Relaxed structures from a DFT study of interstitial As in Nb2O5 (C2/c)

They can include metastable forms and reference structures, such as a clean host or a free molecule. Learned potentials proposed many of the starting structures, and made any amorphous part.

A periodic cell (AsNb20O50, charge -1), relaxed in r2SCAN:
71
Lattice="6.3972 -7.3394 0.0298 -7.8231 -2.4465 5.3619 -4.9713 -7.3394 -5.4214" pbc="T T T"
Nb -0.68 -13.438 -4.067
Nb -3.577 -11.094 -4.068
O -5.327 -6.915 -4.111
Nb -3.563 -6.147 -4.115
O -1.647 -15.031 -3.389
O -1.766 -10.12 -3.413
O -4.333 -9.507 -2.977
O 2.161 -11.999 -2.916
O -7.108 -10.086 -2.562
O -0.694 -12.485 -2.524
O -0.707 -7.635 -2.513
O -3.258 -6.99 -2.061
O -3.254 -11.794 -2.017
O 3.159 -9.421 -1.996
O 0.443 -10.212 -1.577
Nb -4.305 -8.51 -1.457
Nb -4.214 -13.372 -1.361
O -6.027 -12.7 -1.427
Nb 2.163 -10.957 -1.387
Nb -1.416 -10.863 -1.431
Nb -7.822 -8.558 -1.375
O -6.085 -7.755 -1.379
Nb -1.435 -6.086 -1.386
Nb 2.135 -6.083 -1.381
O 0.345 -5.353 -1.339
O -2.555 -9.358 -0.797
O -2.493 -14.403 -0.695
O -8.806 -11.898 -0.72
O 3.963 -6.969 -0.684
O -2.447 -4.542 -0.736
O -4.999 -14.98 -0.275
O -5.005 -10.078 -0.267
O 1.492 -7.641 -0.247
O -5.019 -5.135 -0.182
O 1.423 -2.746 -0.165
O -1.544 -12.179 0.043
O -7.791 -14.379 0.162
O -7.796 -9.523 0.169
O -1.508 -7.034 0.158
O -1.4 -2.168 0.161
O -10.33 -10.157 0.635
O -4.026 -7.73 0.633
O -3.895 -2.818 0.621
O -3.989 -12.623 0.686
O 2.461 -5.262 0.7
As -0.644 -10.657 0.992
O -6.749 -11.806 1.295
Nb -8.502 -11.073 1.309
Nb -4.968 -11.025 1.291
Nb -2.221 -8.607 1.261
O -6.758 -6.893 1.348
Nb -8.563 -6.217 1.312
Nb -4.965 -6.185 1.32
O -0.376 -4.466 1.301
Nb -2.166 -3.717 1.307
Nb 1.598 -8.506 1.355
O -0.266 -8.769 1.515
O -9.565 -7.762 1.938
O -3.313 -10.15 2.036
O -3.149 -5.283 1.967
O -5.777 -9.498 2.446
O 0.898 -6.9 2.487
O -5.608 -4.72 2.608
O -8.585 -5.2 2.839
O -2.228 -7.679 2.899
O -4.641 -2.106 3.341
O -4.669 -6.996 3.368
Nb -2.85 -10.962 4.02
O -1.03 -10.292 3.987
Nb -2.809 -6.128 3.989
Nb -5.622 -3.648 4.1

A periodic cell (AsNb20O50, charge +1), relaxed in r2SCAN:
71
Lattice="6.3972 -7.3394 0.0298 -7.8231 -2.4465 5.3619 -4.9713 -7.3394 -5.4214" pbc="T T T"
Nb -0.671 -13.391 -4.09
Nb -3.62 -11.084 -4.118
O -5.335 -6.916 -4.09
Nb -3.571 -6.184 -4.086
O -1.641 -14.978 -3.359
O -1.778 -10.135 -3.424
O -4.332 -9.513 -2.97
O 2.092 -11.952 -2.887
O -0.657 -12.37 -2.597
O -7.079 -10.063 -2.543
O -0.731 -7.644 -2.506
O -3.278 -6.97 -2.056
O -3.311 -11.832 -2.042
O 3.157 -9.44 -1.997
Nb -1.631 -10.903 -1.495
Nb -4.343 -8.49 -1.461
O -6.046 -12.661 -1.408
Nb 2.213 -10.998 -1.352
Nb -7.826 -8.56 -1.356
O -6.099 -7.727 -1.356
Nb -1.416 -6.104 -1.397
Nb 2.143 -6.075 -1.384
O 0.344 -5.346 -1.369
Nb -4.285 -13.436 -1.337
O 0.287 -10.322 -0.955
O -2.574 -9.351 -0.803
O -2.523 -14.416 -0.694
O -8.812 -11.888 -0.705
O 3.967 -6.97 -0.706
O -2.492 -4.531 -0.748
O -5.024 -10.072 -0.26
O 1.475 -7.62 -0.252
O -5.036 -14.973 -0.235
O -4.979 -5.178 -0.151
O 1.399 -2.725 -0.195
O -1.43 -12.242 -0.066
O -7.768 -14.387 0.115
O -1.398 -2.186 0.125
O -7.792 -9.531 0.194
O -1.477 -7.047 0.15
O -3.95 -12.596 0.646
O -10.344 -10.148 0.641
O -3.978 -7.743 0.636
O 2.455 -5.248 0.681
O -3.899 -2.788 0.678
As -0.386 -10.768 0.814
Nb -2.18 -8.613 1.247
Nb -8.494 -11.079 1.3
Nb -4.96 -11.027 1.284
O -6.757 -6.911 1.345
Nb -8.562 -6.246 1.277
Nb -4.951 -6.233 1.343
O -0.4 -4.478 1.264
Nb -2.173 -3.694 1.335
O -6.75 -11.826 1.426
Nb 1.652 -8.431 1.362
O -0.216 -8.905 1.48
O -3.226 -10.16 1.962
O -9.606 -7.729 1.967
O -3.156 -5.264 1.977
O -5.715 -9.496 2.443
O 0.828 -6.922 2.485
O -5.632 -4.699 2.594
O -8.512 -5.11 2.713
O -2.194 -7.651 2.834
O -4.628 -2.096 3.344
O -4.654 -6.984 3.365
Nb -2.843 -10.957 4.008
O -1.034 -10.258 3.958
Nb -2.825 -6.09 3.97
Nb -5.637 -3.62 4.084

A periodic cell (AsNb20O50, charge +3), relaxed in r2SCAN:
71
Lattice="6.3972 -7.3394 0.0298 -7.8231 -2.4465 5.3619 -4.9713 -7.3394 -5.4214" pbc="T T T"
As -4.679 -8.701 -4.601
Nb -0.691 -13.468 -4.012
O -5.262 -6.764 -3.977
Nb -3.419 -5.925 -3.986
Nb -3.473 -11.291 -3.908
O -1.695 -15.041 -3.386
O -1.752 -10.165 -3.352
O 2.108 -11.867 -2.859
O -4.269 -9.525 -2.867
O -0.719 -12.479 -2.489
O -7.106 -10.046 -2.549
O -0.726 -7.603 -2.492
O -3.222 -11.858 -1.963
O 3.153 -9.434 -2
O -3.224 -6.955 -1.976
O -6.04 -12.679 -1.359
Nb -7.795 -8.504 -1.362
O -6.003 -7.796 -1.356
Nb 2.16 -6.095 -1.394
Nb -4.264 -13.441 -1.348
Nb 2.139 -10.966 -1.256
Nb -1.373 -10.909 -1.328
O 0.384 -10.174 -1.275
Nb -4.209 -8.457 -1.25
Nb -1.382 -6.061 -1.302
O 0.391 -5.348 -1.318
O -2.437 -14.308 -0.708
O -8.917 -11.878 -0.72
O -2.425 -9.404 -0.663
O 3.981 -6.964 -0.685
O -2.424 -4.515 -0.679
O -4.973 -14.972 -0.252
O -4.989 -10.086 -0.244
O 1.451 -7.639 -0.223
O -4.955 -5.181 -0.188
O 1.37 -2.737 -0.001
O -7.831 -14.381 0.187
O -1.382 -11.922 0.205
O -7.927 -9.517 0.154
O -1.393 -7.048 0.241
O -1.394 -2.117 0.18
O -3.94 -12.608 0.685
O -10.51 -10.157 0.725
O -3.93 -7.72 0.698
O 2.472 -5.337 0.686
O -3.905 -2.79 0.69
O -6.81 -11.785 1.301
Nb -5.023 -11.08 1.269
Nb -8.574 -11.046 1.348
Nb 1.465 -8.549 1.342
O -6.739 -6.935 1.299
Nb -4.98 -6.192 1.344
Nb -8.476 -6.089 1.284
O -0.312 -9.336 1.438
Nb -2.067 -8.591 1.363
O -0.343 -4.419 1.382
Nb -2.179 -3.75 1.376
O -3.156 -10.154 1.957
O -9.511 -7.667 2.001
O -3.169 -5.263 2.031
O -5.671 -9.53 2.444
O 0.749 -7.003 2.482
O -5.715 -4.626 2.467
O -8.486 -5.174 2.849
O -2.127 -7.632 2.924
O -4.655 -6.973 3.369
O -4.659 -2.069 3.357
Nb -2.966 -10.932 3.85
Nb -5.558 -3.627 3.956
Nb -2.832 -6.105 4.053
O -7.491 -3.044 4.202

A periodic cell (AsNb20O50, charge +5), relaxed in r2SCAN:
71
Lattice="6.3972 -7.3394 0.0298 -7.8231 -2.4465 5.3619 -4.9713 -7.3394 -5.4214" pbc="T T T"
Nb -0.75 -13.587 -4.107
O -5.356 -6.881 -4.097
Nb -3.556 -6.17 -4.061
Nb -3.586 -11.126 -4.023
O -1.734 -15.087 -3.435
O -1.704 -10.219 -3.397
O 2.146 -11.966 -2.881
O -4.241 -9.521 -2.852
O -6.978 -10.088 -2.524
O -0.757 -7.687 -2.439
O -0.604 -12.663 -2.32
O -3.192 -11.856 -2.029
O 3.154 -9.439 -2.008
O -3.265 -6.986 -2.004
Nb -1.49 -10.701 -1.463
Nb -7.971 -8.821 -1.47
Nb -4.233 -13.399 -1.376
Nb 2.159 -10.95 -1.365
Nb -4.304 -8.506 -1.354
O -6.15 -7.641 -1.385
O 0.301 -5.335 -1.396
O -5.99 -12.68 -1.317
O 0.336 -10.243 -1.347
Nb -1.466 -6.135 -1.3
Nb 2.037 -6.112 -1.308
O -2.109 -14.242 -0.775
O -8.866 -11.868 -0.729
As -6.78 -6.07 -0.742
O -2.549 -4.577 -0.651
O -2.496 -9.348 -0.636
O 3.929 -6.942 -0.634
O -5.188 -5.363 -0.329
O -4.746 -14.952 -0.191
O -5.02 -10.011 -0.201
O 1.37 -7.643 -0.205
O 1.38 -2.768 -0.148
O -1.323 -12.013 0.016
O -7.831 -9.489 0.212
O -1.464 -2.146 0.17
O -7.826 -14.366 0.272
O -1.445 -7.042 0.272
O -3.862 -12.562 0.686
O -10.359 -10.179 0.685
O -3.982 -7.679 0.709
O 2.437 -5.279 0.731
O -4.014 -2.858 0.69
O -6.768 -6.715 1.033
Nb -2.104 -3.637 1.239
O -6.767 -11.776 1.305
Nb -8.545 -11.012 1.325
Nb -5.016 -11.011 1.333
Nb 1.351 -8.638 1.332
O -0.39 -4.49 1.324
O -0.419 -9.341 1.359
Nb -2.169 -8.558 1.433
Nb -8.689 -6.137 1.454
Nb -4.791 -6.143 1.577
O -3.185 -10.143 2.036
O -9.557 -7.719 2.031
O -3.169 -5.214 2.001
O -5.71 -9.508 2.496
O 0.753 -7.079 2.538
O -5.752 -4.588 2.483
O -8.481 -5.16 2.941
O -2.191 -7.586 2.977
O -4.731 -6.964 3.378
O -4.719 -2.11 3.389
Nb -2.858 -10.888 4.006
O -1.096 -10.184 4.099
Nb -5.779 -3.744 4.098
Nb -2.797 -6.057 4.166

A periodic cell (AsNb20O50, atomic moments summing to 0.8 μB), relaxed in r2SCAN:
71
Lattice="6.3972 -7.3394 0.0298 -7.8231 -2.4465 5.3619 -4.9713 -7.3394 -5.4214" pbc="T T T"
Nb -0.68 -13.426 -4.082
Nb -3.591 -11.095 -4.084
O -5.331 -6.92 -4.111
Nb -3.574 -6.156 -4.1
O -1.646 -15.021 -3.386
O -1.763 -10.133 -3.417
O -4.328 -9.513 -2.972
O 2.127 -11.983 -2.895
O -0.694 -12.456 -2.554
O -7.094 -10.079 -2.559
O -0.72 -7.636 -2.512
O -3.264 -6.984 -2.058
O -3.267 -11.81 -2.033
O 3.166 -9.435 -1.997
Nb -1.486 -10.866 -1.466
Nb -4.32 -8.504 -1.459
Nb -4.236 -13.391 -1.361
O -6.033 -12.687 -1.421
Nb 2.156 -10.964 -1.367
O 0.374 -10.228 -1.385
Nb -7.823 -8.563 -1.374
O -6.09 -7.747 -1.378
Nb -1.435 -6.084 -1.383
Nb 2.134 -6.076 -1.386
O 0.342 -5.349 -1.358
O -2.553 -9.361 -0.797
O -2.494 -14.399 -0.7
O -8.806 -11.895 -0.714
O 3.962 -6.973 -0.695
O -2.465 -4.541 -0.739
O -5.004 -14.972 -0.253
O -5.01 -10.075 -0.265
O 1.483 -7.633 -0.245
O -5.009 -5.135 -0.162
O 1.413 -2.735 -0.17
O -1.483 -12.174 0.009
O -7.782 -14.383 0.149
O -1.39 -2.183 0.141
O -7.794 -9.524 0.177
O -1.49 -7.038 0.161
O -10.338 -10.151 0.64
O -4.005 -7.728 0.63
O -3.886 -2.806 0.637
O -3.962 -12.61 0.664
O 2.459 -5.26 0.686
As -0.604 -10.709 1.044
Nb -8.496 -11.068 1.308
Nb -4.962 -11.028 1.286
Nb -2.212 -8.596 1.259
O -6.759 -6.896 1.337
Nb -8.57 -6.246 1.289
Nb -4.96 -6.194 1.331
O -0.38 -4.481 1.286
Nb -2.161 -3.716 1.316
O -6.748 -11.813 1.353
Nb 1.625 -8.488 1.351
O -0.251 -8.827 1.503
O -3.285 -10.153 2.008
O -9.583 -7.75 1.952
O -3.15 -5.277 1.972
O -5.751 -9.501 2.446
O 0.875 -6.919 2.487
O -5.616 -4.714 2.611
O -8.542 -5.154 2.763
O -2.217 -7.672 2.882
O -4.635 -2.105 3.343
O -4.663 -6.991 3.365
O -1.032 -10.289 3.942
Nb -2.858 -10.963 4.014
Nb -2.814 -6.113 3.987
Nb -5.627 -3.635 4.11

A periodic cell (AsNb20O50, charge +2, atomic moments summing to 0.9 μB), relaxed in r2SCAN:
71
Lattice="6.3972 -7.3394 0.0298 -7.8231 -2.4465 5.3619 -4.9713 -7.3394 -5.4214" pbc="T T T"
Nb -0.78 -13.794 -4.245
Nb -3.476 -11.091 -4.085
O -5.335 -6.94 -4.088
Nb -3.53 -6.226 -4.042
As 0.474 -11.244 -3.546
O -1.626 -10.189 -3.459
O -1.775 -15.142 -3.379
O 2.094 -11.976 -2.853
O -4.17 -9.544 -2.924
O -0.615 -12.545 -2.708
O -7.073 -10.107 -2.496
O -0.703 -7.658 -2.447
O -3.152 -11.937 -2.033
O 3.151 -9.48 -2.006
O -3.219 -6.99 -2.014
O 0.398 -10.403 -1.504
Nb -7.831 -8.553 -1.398
Nb -4.276 -8.536 -1.4
O -6.043 -7.815 -1.428
Nb 2.108 -6.101 -1.366
O 0.34 -5.364 -1.361
Nb -4.268 -13.472 -1.335
O -6.056 -12.727 -1.339
Nb -1.529 -11.029 -1.301
Nb -1.425 -6.124 -1.314
Nb 2.235 -10.929 -1.108
O -8.831 -11.899 -0.751
O -2.449 -14.341 -0.71
O -2.415 -9.456 -0.703
O 3.948 -7.057 -0.731
O -2.432 -4.563 -0.661
O -4.918 -10.088 -0.265
O -4.982 -14.975 -0.16
O 1.432 -7.669 -0.17
O -4.981 -5.241 -0.228
O 1.447 -2.783 -0.204
O -7.78 -14.497 0.119
O -1.402 -12.01 0.204
O -7.82 -9.435 0.2
O -1.397 -7.08 0.229
O -1.433 -2.202 0.209
O -10.357 -10.192 0.614
O -3.941 -12.627 0.667
O -3.93 -7.756 0.654
O 2.478 -5.326 0.669
O -3.954 -2.855 0.721
O -6.748 -11.617 1.217
Nb -4.906 -11.024 1.3
Nb -8.588 -10.908 1.293
O -0.391 -9.434 1.285
Nb -2.159 -8.625 1.349
O -6.766 -6.971 1.298
Nb -8.549 -6.251 1.296
Nb -5 -6.229 1.299
Nb 1.325 -8.626 1.382
O -0.3 -4.487 1.388
Nb -2.051 -3.741 1.389
O -3.147 -10.193 2.008
O -9.584 -7.746 1.976
O -3.155 -5.301 1.979
O -5.687 -4.679 2.448
O -5.679 -9.533 2.468
O 0.674 -7.133 2.537
O -8.521 -5.247 2.847
O -2.11 -7.667 2.887
O -4.663 -7.029 3.35
O -4.656 -2.141 3.367
Nb -2.866 -6.042 3.899
Nb -2.792 -11.089 3.992
O -1.06 -10.29 4.034
Nb -5.673 -3.698 3.979

A periodic cell (AsNb20O50, charge +4, atomic moments summing to 0.9 μB), relaxed in r2SCAN:
71
Lattice="6.3972 -7.3394 0.0298 -7.8231 -2.4465 5.3619 -4.9713 -7.3394 -5.4214" pbc="T T T"
As -4.607 -8.604 -4.673
Nb -0.695 -13.48 -4.047
O -5.241 -6.994 -4.044
Nb -3.431 -5.848 -3.959
Nb -3.506 -11.284 -3.925
O -1.723 -15.015 -3.391
O -1.796 -10.141 -3.365
O -4.374 -9.354 -3.05
O 2.005 -11.892 -2.886
O -0.747 -12.483 -2.534
O -7.142 -10.029 -2.523
O -0.761 -7.573 -2.505
O -3.28 -11.792 -2.001
O 3.14 -9.435 -2.007
O -3.25 -6.906 -1.971
Nb -4.276 -13.432 -1.353
Nb -1.404 -10.877 -1.367
Nb -7.831 -8.483 -1.367
Nb 2.144 -6.081 -1.422
O -6.056 -12.673 -1.35
Nb 2.112 -10.946 -1.264
O 0.361 -10.159 -1.303
Nb -4.242 -8.402 -1.274
O -6.036 -7.767 -1.341
Nb -1.389 -6.023 -1.302
O 0.385 -5.312 -1.328
O -2.458 -14.267 -0.722
O -8.94 -11.874 -0.719
O -2.457 -9.379 -0.703
O 3.953 -6.945 -0.7
O -2.411 -4.456 -0.693
O -4.983 -14.966 -0.256
O -5.003 -10.07 -0.311
O 1.425 -7.607 -0.244
O -4.949 -5.144 -0.191
O 1.316 -2.641 0.016
O -7.799 -14.414 0.173
O -1.41 -11.89 0.175
O -8.043 -9.49 0.157
O -1.408 -7.023 0.23
O -1.248 -1.964 0.319
O -3.959 -12.582 0.676
O -10.675 -10.196 0.749
O -3.95 -7.704 0.661
O 2.472 -5.307 0.668
O -3.878 -2.736 0.652
Nb -5.029 -11.037 1.228
O -6.826 -11.752 1.294
Nb -8.581 -11.036 1.347
Nb -2.077 -8.571 1.339
Nb 1.444 -8.515 1.32
O -6.749 -6.892 1.285
Nb -4.982 -6.172 1.338
Nb -8.475 -6.033 1.271
O -0.326 -9.317 1.422
O -0.363 -4.407 1.369
Nb -2.186 -3.697 1.375
O -3.186 -10.129 1.937
O -9.528 -7.641 1.977
O -3.171 -5.219 2.027
O -5.693 -9.502 2.405
O -5.741 -4.59 2.427
O 0.737 -6.969 2.465
O -2.142 -7.61 2.901
O -8.484 -5.147 2.859
O -4.669 -6.948 3.349
O -4.688 -2.037 3.336
Nb -2.998 -10.911 3.827
Nb -5.538 -3.622 3.922
Nb -2.835 -6.103 4.042
O -7.46 -3.041 4.33

A periodic cell (AsNb20O50, charge +1), relaxed in r2SCAN:
71
Lattice="6.3972 -7.3394 0.0298 -7.8231 -2.4465 5.3619 -4.9713 -7.3394 -5.4214" pbc="T T T"
Nb -0.745 -13.755 -4.224
Nb -3.487 -11.101 -4.087
O -5.357 -7.059 -4.112
Nb -3.567 -6.185 -4.033
As 1.048 -11.509 -3.672
O -1.78 -15.073 -3.367
O -1.691 -10.179 -3.425
O -4.232 -9.584 -2.92
O -0.393 -12.414 -2.783
O -7.091 -10.086 -2.519
O -0.689 -7.628 -2.485
O -4.088 -4.885 -2.548
O -3.147 -11.985 -2.064
O 3.146 -9.479 -2.016
O -3.171 -7.09 -2.036
Nb -4.265 -13.488 -1.365
Nb -1.466 -10.993 -1.355
Nb -7.817 -8.551 -1.386
Nb -4.275 -8.562 -1.409
O -6.042 -7.793 -1.418
O -6.062 -12.747 -1.324
Nb -1.454 -6.091 -1.326
Nb 2.093 -6.096 -1.349
O 0.332 -5.361 -1.345
O 0.301 -10.272 -1.227
Nb 2.151 -10.873 -1.113
O -8.841 -11.87 -0.767
O -2.429 -14.317 -0.733
O -2.439 -9.469 -0.707
O 3.947 -7.056 -0.706
O -2.423 -4.552 -0.611
O -4.841 -15.042 -0.262
O -4.957 -10.089 -0.268
O 1.423 -7.674 -0.183
O -5.018 -5.181 -0.153
O 1.444 -2.793 -0.204
O -7.943 -14.48 0.009
O -1.446 -12.036 0.147
O -7.861 -9.446 0.182
O -1.405 -7.092 0.191
O -1.422 -2.212 0.181
O -10.389 -10.216 0.603
O -3.951 -7.744 0.642
O -4.012 -12.643 0.688
O 2.45 -5.346 0.688
O -3.936 -2.805 0.736
O -6.783 -11.586 1.216
Nb -8.625 -10.97 1.312
Nb -4.943 -11.015 1.297
Nb -2.173 -8.623 1.326
O -6.781 -6.968 1.303
Nb -8.553 -6.23 1.269
Nb -5.015 -6.224 1.323
O -0.399 -9.411 1.352
Nb 1.322 -8.616 1.383
O -0.318 -4.486 1.391
Nb -2.072 -3.75 1.371
O -9.552 -7.753 1.945
O -3.173 -10.18 1.995
O -3.163 -5.282 1.973
O -5.685 -9.527 2.484
O 0.656 -7.077 2.47
O -5.696 -4.673 2.487
O -2.134 -7.636 2.845
O -8.529 -5.229 2.825
O -4.691 -7.024 3.338
O -4.667 -2.107 3.355
Nb -2.899 -6.041 3.918
Nb -2.809 -11.083 3.986
O -1.081 -10.278 4.022
Nb -5.684 -3.653 4.003

A periodic cell (AsNb20O50, charge +1), relaxed in r2SCAN:
71
Lattice="6.3972 -7.3394 0.0298 -7.8231 -2.4465 5.3619 -4.9713 -7.3394 -5.4214" pbc="T T T"
Nb -3.611 -11.032 -4.052
O -5.313 -6.856 -4.103
Nb -3.539 -6.135 -4.086
Nb -0.687 -13.448 -4.011
O -1.773 -14.986 -3.439
O -1.773 -10.203 -3.369
O 2.176 -11.912 -2.909
O -4.283 -9.571 -2.85
O -7.088 -10.025 -2.6
O -0.698 -12.491 -2.461
O -0.805 -7.678 -2.479
O -3.247 -6.921 -2.054
O -3.238 -11.888 -2.007
O 3.158 -9.403 -1.976
Nb -7.876 -8.432 -1.551
O -5.974 -7.738 -1.603
Nb -4.281 -13.423 -1.42
O -6.048 -12.648 -1.357
O 0.333 -10.218 -1.354
Nb -4.256 -8.428 -1.399
Nb -1.416 -6.064 -1.361
O 0.366 -5.347 -1.394
Nb -1.458 -10.952 -1.331
Nb 2.109 -10.971 -1.343
Nb 2.174 -6.002 -1.225
O -2.466 -14.298 -0.709
O -8.949 -11.988 -0.715
O -2.56 -9.459 -0.662
O -2.45 -4.518 -0.733
O 3.971 -6.937 -0.618
O -4.962 -14.943 -0.235
O 1.39 -7.593 -0.167
O -4.976 -5.149 -0.247
O 1.353 -2.713 -0.163
O -8.044 -9.842 -0.112
O -5.31 -9.842 0.018
O -7.795 -14.378 0.194
O -1.443 -11.906 0.214
O -1.474 -7.052 0.173
O -1.409 -2.135 0.185
O -3.955 -2.796 0.646
O -3.96 -12.548 0.656
O -10.389 -10.175 0.692
O -4.013 -7.655 0.674
O 2.455 -5.229 0.735
As -6.819 -8.834 0.756
O -0.417 -9.333 1.303
Nb -2.186 -8.589 1.333
Nb 1.369 -8.624 1.325
Nb -8.572 -6.066 1.337
O -0.386 -4.494 1.325
Nb -2.124 -3.669 1.301
O -6.754 -11.79 1.376
Nb -8.613 -11.141 1.353
O -6.723 -6.641 1.412
Nb -4.882 -6.022 1.36
Nb -4.963 -11.139 1.462
O -9.48 -7.71 1.91
O -3.178 -10.143 2.005
O -3.151 -5.209 2.017
O 0.661 -7.063 2.476
O -5.684 -4.522 2.482
O -5.602 -9.552 2.658
O -2.156 -7.608 2.876
O -8.583 -5.132 2.882
O -4.715 -2.057 3.327
O -4.653 -6.957 3.362
Nb -5.675 -3.606 4.048
Nb -2.833 -10.89 4.071
O -1.063 -10.195 4.062
Nb -2.84 -6.085 4.059

A periodic cell (AsNb48O120, charge -1), relaxed in r2SCAN:
169
Lattice="-12.7944 0 -0.0595 -3.5454 7.3394 -10.813 -3.5454 -7.3394 -10.813" pbc="T T T"
O -17.434 -0.365 -20.985
O -7.459 0.425 -20.275
O -10.254 -0.345 -19.619
O -12.786 0.297 -19.146
O -15.624 -0.291 -18.768
O -18.149 0.356 -18.28
O -11.738 -2.003 -18.215
Nb -9.929 -1.151 -17.554
Nb -6.354 -1.202 -17.578
O -8.139 -0.449 -17.569
Nb -16.355 1.256 -17.611
Nb -12.782 1.262 -17.6
O -14.567 1.992 -17.607
O -17.37 -2.106 -16.978
O -17.373 2.805 -16.972
O -10.962 0.386 -16.918
O -13.484 -0.287 -16.455
O -7.099 -2.736 -16.418
O -7.096 2.161 -16.428
O -16.34 0.268 -16.083
O -9.923 -2.154 -16.029
O -9.933 2.754 -16.035
O -12.465 2.097 -15.563
O -12.448 -2.787 -15.533
O -6.065 -0.37 -15.528
O -8.871 -4.45 -14.86
Nb -10.642 -3.698 -14.862
Nb -7.086 -3.716 -14.881
O -15.273 -2.005 -14.933
Nb -17.066 -1.284 -14.927
Nb -13.508 -1.259 -14.905
O -8.873 0.474 -14.928
Nb -10.646 1.22 -14.896
Nb -7.08 1.182 -14.893
O -15.284 2.899 -14.927
Nb -17.067 3.645 -14.926
Nb -13.504 3.619 -14.896
O -5.269 -2.83 -14.209
O -11.702 -0.311 -14.241
O -5.289 2.094 -14.228
O -11.686 4.54 -14.235
O -14.205 -4.599 -13.752
O -14.259 0.305 -13.808
O -14.218 5.179 -13.751
O -7.768 -2.207 -13.714
O -7.801 2.741 -13.74
O -17.046 -5.188 -13.376
O -17.056 -0.283 -13.402
O -17.049 4.63 -13.391
O -10.646 -2.702 -13.341
O -10.655 2.185 -13.346
O -13.214 -2.056 -12.877
O -6.77 0.371 -12.855
O -13.203 2.829 -12.881
O -6.772 -4.543 -12.821
O -6.763 5.271 -12.83
O -9.497 -0.427 -12.417
Nb -11.361 -1.079 -12.272
Nb -14.253 1.283 -12.265
O -16.029 2.034 -12.254
Nb -11.371 -6.086 -12.188
Nb -7.809 -6.072 -12.183
O -9.592 -5.329 -12.169
Nb -14.194 -3.602 -12.208
Nb -4.975 -3.637 -12.154
O -15.988 -2.905 -12.226
Nb -7.782 -1.175 -12.195
Nb -4.993 1.268 -12.167
Nb -11.38 3.741 -12.21
Nb -7.792 3.725 -12.206
O -9.582 4.443 -12.177
Nb -14.198 6.169 -12.222
Nb -4.967 6.191 -12.182
O -12.497 0.429 -11.641
O -12.394 5.287 -11.556
O -12.459 -4.599 -11.541
O -5.982 -2.103 -11.505
O -5.977 2.834 -11.518
O -14.959 -5.186 -11.063
O -14.957 -0.274 -11.091
O -8.449 2.176 -11.066
O -14.921 4.628 -11.068
O -8.551 -2.674 -10.96
O -8.516 7.069 -11.007
O -11.515 -2.377 -10.79
O -11.462 2.772 -10.678
O -11.358 -7.054 -10.641
O -4.962 -4.622 -10.617
O -4.95 0.288 -10.634
O -4.94 5.211 -10.632
O -13.959 -2.835 -10.161
O -7.447 -0.343 -10.171
O -13.975 2.075 -10.2
O -7.485 -5.251 -10.133
O -7.477 4.552 -10.139
As -10.603 -0.873 -9.83
Nb -12.171 1.194 -9.575
Nb -14.93 -6.167 -9.536
Nb -5.678 -6.155 -9.452
Nb -12.122 -3.765 -9.502
Nb -8.498 -3.731 -9.459
O -3.934 -1.987 -9.453
Nb -14.938 -1.246 -9.542
Nb -5.703 -1.249 -9.457
Nb -8.34 1.299 -9.466
O -3.906 2.917 -9.469
Nb -14.915 3.644 -9.528
Nb -5.651 3.705 -9.48
O -10.296 5.356 -9.491
Nb -12.087 6.075 -9.495
Nb -8.509 6.08 -9.473
O -10.299 -4.417 -9.447
O -10.206 1.029 -9.315
O -13.127 -5.303 -8.851
O -13.11 4.525 -8.865
O -6.686 -2.823 -8.805
O -13.284 -0.352 -8.794
O -6.613 2.115 -8.793
O -2.842 -4.624 -8.311
O -2.944 0.289 -8.302
O -9.035 2.909 -8.329
O -2.848 5.193 -8.323
O -9.118 -2.263 -8.156
O -12.16 -2.748 -7.974
O -5.655 -5.174 -7.916
O -5.702 -0.274 -7.911
O -12.204 2.115 -7.934
O -5.672 4.652 -7.924
O -14.645 -2.086 -7.459
O -14.657 2.828 -7.482
O -8.17 -4.563 -7.426
O -8.192 0.388 -7.423
Nb -6.392 -3.615 -6.771
Nb -2.83 -3.636 -6.777
O -4.615 -2.896 -6.756
Nb -12.822 -1.176 -6.832
O -11.005 -0.492 -6.848
Nb -2.832 1.267 -6.778
Nb -12.777 3.66 -6.832
Nb -9.19 3.768 -6.758
O -11.01 4.422 -6.818
Nb -9.191 -1.151 -6.701
Nb -6.384 1.272 -6.724
O -4.618 2.009 -6.72
O -13.84 0.365 -6.153
O -7.384 -2.072 -6.069
O -7.4 2.823 -6.089
O -9.955 -2.697 -5.588
O -3.565 -0.28 -5.598
O -9.923 2.177 -5.646
O -12.819 -2.162 -5.287
O -12.795 2.733 -5.252
O -6.374 0.285 -5.191
O -2.531 -2.813 -4.718
O -8.902 -0.347 -4.726
O -2.516 2.076 -4.704
Nb -7.089 -1.272 -4.05
Nb -3.53 -1.257 -4.069
O -11.713 0.465 -4.125
Nb -13.505 1.197 -4.115
Nb -9.94 1.221 -4.091
O -5.315 -2.003 -4.036
O -1.738 -0.36 -3.401
O -8.13 2.095 -3.411
O -4.27 0.281 -2.901
O -7.097 -0.286 -2.511
O -9.625 0.361 -2.064
O -12.436 -0.425 -1.421
O -2.454 0.37 -0.7
